Computed properties of TaNbWRu3 (Pm)

The starting structure is that of NbRu (P4/mmm), with 1/3 of the Nb replaced by Ta and 1/3 of the Nb replaced by W in one ordered arrangement.

How was it computed?
Structure relaxed by r2SCAN in our DFT code. Relaxed separately: PBEsol (our DFT code).

Computing times, on virtual CPUs of a shared AMD EPYC server
Method | k-points | One run
r2SCAN (our DFT code) | 9×13×6 | 2.3 min on 1 CPU
PBEsol (our DFT code) | 9×13×6 | 1.8 min on 1 CPU
LAK (VASP) | 9×13×6 | not given
HSE06 (our DFT code) | 7×11×5 | 2.1 min on 4 CPUs
HSE12 (our DFT code) | 7×11×5 | 2 min on 4 CPUs
One run is the wall time to compute the 6-atom cell from scratch, at fixed geometry with those k-points, plus any analysis of its bands, orbitals and charges, which differs between methods.

The plasma energy is the unscreened one, from the bands' slopes on the Fermi surface, which was sampled on a fine grid of its own, and not on the k-mesh. It is not the plasmon's energy, which is shifted by transitions between bands. Among metals that have been measured, Drude fits to optical data mostly come within 10% of such values for simple and noble metals. They are up to about 40% lower for transition metals and their compounds, and lower still for strongly correlated ones. The mean over directions is a root mean square. Spin-orbit coupling can matter with Ta and W: in tests on metals with 5d elements, it lowered the plasma energy by 5% typically and 17% at most. The resistivity is only the part that phonons cause in a perfect, ordered crystal, by the Boltzmann equation with harmonic phonons and no thermal expansion. In tests, half of 74 compounds measured 1.1 to 2 times r2SCAN's value, or 1.2 to 2.1 times PBEsol's, in part from their defects. A quarter measured more, carbides often several times as much, and a few about a third less than was computed. Spin-orbit coupling is left out, and can matter with Ta or W: in tests with Ta, W, Re, Ir and Pt, leaving it out put the resistivity 4 to 36% low. The mean over directions is the inverse of the mean conductivity, and is near a polycrystal's value.

What does the calculation predict?
Property | r2SCAN | PBEsol
Formation energy (eV/atom) | −0.218 | −0.164
Volume per atom (Å³) | 15.45 | 15.20
Resistivity from phonons at 300 K (mean over directions), in μΩ cm | 19.9 | 28.2
Drude plasma energy (mean over directions), in eV | 3.58 | 3.54

It has no band gap in r2SCAN, and the states at the Fermi level are mainly Ru d, W d and Nb d. It has none in HSE06 or HSE12 either.

What is known of its stability?
At 0 K, r2SCAN finds no imaginary vibration in a supercell of 144 atoms.

Where are the atoms?
The crystal is monoclinic (Pm). Its primitive cell in JSON:
{"lattice_angstrom": [[4.5349, 0.0, -0.04], [0.0, 3.0308, 0.0], [-1.5498, 0.0, 6.7572]], "species": ["Nb", "Ru", "Ru", "Ru", "Ta", "W"], "fractional": [[0.7021, 0.0, 0.3131], [0.4486, 0.5, 0.9773], [0.2185, 0.5, 0.3484], [0.8337, 0.5, 0.6716], [0.3313, 0.0, 0.6673], [0.9658, 0.0, 0.0223]]}